Zr4Ir4SiGe3 (Pm)

Zr4Ir4SiGe3 was derived from ZrIrGe (Pnma) by replacing 25% of the Ge by Si in an ordered pattern.

Structure relaxed by r2SCAN in a DFT program. Relaxed separately: the machine-learned potential SevenNet-0.

Computing times, on virtual CPUs of a shared AMD EPYC server
Method | k-points | One run
r2SCAN | 5×8×4 | 2.4 min on 1 CPU
r2SCAN+rVV10 | 5×8×4 | 1.9 min on 1 CPU
SevenNet-0 | n/a | under 1 s on 1 CPU
One run is the wall time to compute the 12-atom cell from scratch, at fixed geometry with those k-points, plus any analysis of its bands, orbitals and charges, which differs between methods.

The density of states is a broadened average over interpolated bands, and can be 20% or more from the value at the Fermi level itself.

data_Zr4Ir4SiGe3
_symmetry_space_group_name_H-M 'Pm'
_symmetry_Int_Tables_number 6
_cell_length_a 6.599
_cell_length_b 4.019
_cell_length_c 7.512
_cell_angle_alpha 90
_cell_angle_beta 90.11
_cell_angle_gamma 90
loop_
_atom_site_label
_atom_site_fract_x
_atom_site_fract_y
_atom_site_fract_z
Si1 0.7792 0 0.3834
Ge1 0.2276 0.5 0.6159
Ge2 0.73 0.5 0.8816
Ge3 0.2703 0 0.1184
Zr1 0.5196 0 0.6876
Zr2 0.4842 0.5 0.3141
Zr3 0.9792 0.5 0.1848
Zr4 0.0189 0 0.8134
Ir1 0.6526 0 0.0775
Ir2 0.3512 0.5 0.9334
Ir3 0.8429 0.5 0.5549
Ir4 0.1443 0 0.4349

Formation energy (eV/atom): r2SCAN gives −1.032, SevenNet-0 gives −0.941
Volume per atom (Å³): r2SCAN gives 16.60, SevenNet-0 gives 16.97
Bulk modulus (GPa): r2SCAN gives 200, SevenNet-0 gives 171
Density of states within 0.4 eV of E_F (states/eV per atom): r2SCAN gives 0.52
Shear modulus (GPa): r2SCAN gives 102, SevenNet-0 gives 37
Debye temperature from elasticity (K): r2SCAN gives 388, SevenNet-0 gives 238

It has no band gap in r2SCAN, and the states at the Fermi level are mainly Zr d and Ir d.

At 0 K, PBEsol in a DFT program finds no imaginary vibration at the zone centre.